Co4NiGe10 (I4/mmm)

Co4NiGe10 was built from Co4NiSi10 (I4/mmm; itself made from CoSi2 by substitution) by replacing Si by Ge.

Method
VASP relaxed the cell in PBEsol, with PBE PAW potentials (Co, Ni, Ge_d), a 500 eV cutoff, Gaussian smearing of 0.1 eV. That geometry also served for r2SCAN (VASP). A copy was also relaxed with the machine-learned potential SevenNet-l3i5.

Computing times, on virtual CPUs of a shared server
Method | k-points | One run
PBEsol (VASP) | 8×8×8 | 2.8 min on 16 CPUs
r2SCAN (VASP) | 8×8×8 | 7 min on 8 CPUs
SevenNet-l3i5 | n/a | 1.1 s on 1 CPU
One run is the wall time to compute the 15-atom cell from scratch, at fixed geometry with those k-points, plus any analysis of its bands, orbitals and charges, which differs between methods.

The density of states is a broadened average over interpolated bands, and can be 20% or more from the value at the Fermi level itself. The properties listed below are for a state with no moment on Co or Ni.

Structure
data_Co4NiGe10
_symmetry_space_group_name_H-M 'I4/mmm'
_symmetry_Int_Tables_number 139
_cell_length_a 3.96
_cell_length_b 3.96
_cell_length_c 27.983
_cell_angle_alpha 90
_cell_angle_beta 90
_cell_angle_gamma 90
loop_
_atom_site_label
_atom_site_fract_x
_atom_site_fract_y
_atom_site_fract_z
Ge1 0 0.5 0.1504
Ge2 0 0.5 0.25
Ge3 0 0.5 0.051
Co1 0 0 0.2001
Co2 0 0 0.4003
Ni1 0 0 0

Stability
At 0 K, SevenNet-l3i5 finds no imaginary vibration in a supercell of 60 atoms.

Properties
Formation energy (eV/atom): PBEsol gives −0.224, SevenNet-l3i5 gives −0.194
Volume per atom (Å³): PBEsol gives 14.62, SevenNet-l3i5 gives 14.85
Bulk modulus (GPa): SevenNet-l3i5 gives 116
Density of states within 0.4 eV of E_F (states/eV per atom): PBEsol gives 0.40, r2SCAN gives 0.36

It has no band gap in PBEsol, and the states at the Fermi level are mainly Co d and Ge p. Local-orbital PBE in the program CP2K disagrees on the formation energy, giving −0.073 eV/atom.